Relaxed structures: InSbSe2Te

A second layer was laid on a sheet of InSbSe2Te, in different stackings. The atoms and the in-plane lattice relaxed, and the threefold axis kept the layers from sliding.

A sheet of InSbSe2Te, relaxed in PBE+D3(BJ) (GPAW):
5
Lattice="4.0573 0 0 -2.0286 3.5137 0 0 0 19.7446" pbc="T T F"
Te 0 0 6.546
Sb 0 2.342 8.335
Se 2.029 1.171 10.163
In 0 0 11.971
Se 0 2.342 13.278

A sheet of InSbSe2Te, two layers, parallel, Te over In, relaxed in PBE+D3(BJ) (GPAW):
10
Lattice="4.0583 0 0 -2.0291 3.5146 0 0 0 29.3392" pbc="T T F"
Te 0 0 6.475
Sb 0 2.343 8.262
Se 2.029 1.172 10.092
In 0 0 11.883
Se 0 2.343 13.208
Te 0 0 16.142
Sb 0 2.343 17.926
Se 2.029 1.172 19.757
In 0 0 21.563
Se 0 2.343 22.87

A sheet of InSbSe2Te, two layers, parallel, Te over Se, relaxed in PBE+D3(BJ) (GPAW):
10
Lattice="4.0538 0 0 -2.0269 3.5107 0 0 0 30.0392" pbc="T T F"
Te 0 0 6.469
Sb 0 2.34 8.257
Se 2.027 1.17 10.089
In 0 0 11.885
Se 0 2.34 13.204
Te 0 2.34 16.836
Sb 2.027 1.17 18.629
Se 0 0 20.461
In 0 2.34 22.269
Se 2.027 1.17 23.579

A sheet of InSbSe2Te, two layers, parallel, Te over a deeper Se, relaxed in PBE+D3(BJ) (GPAW):
10
Lattice="4.0658 0 0 -2.0329 3.521 0 0 0 29.3392" pbc="T T F"
Te 0 0 6.564
Sb 0 2.347 8.345
Se 2.033 1.174 10.173
In 0 0 11.961
Se 0 2.347 13.278
Te 2.033 1.174 16.07
Sb 0 0 17.85
Se 0 2.347 19.678
In 2.033 1.174 21.477
Se 0 0 22.781

A sheet of InSbSe2Te, two layers, turned 180°, Te over Se, relaxed in PBE+D3(BJ) (GPAW):
10
Lattice="4.0529 0 0 -2.0265 3.5099 0 0 0 30.0392" pbc="T T F"
Te 0 0 6.474
Sb 0 2.34 8.263
Se 2.026 1.17 10.096
In 0 0 11.893
Se 0 2.34 13.215
Te 0 2.34 16.827
Sb 0 0 18.62
Se 2.026 1.17 20.454
In 0 2.34 22.263
Se 0 0 23.573
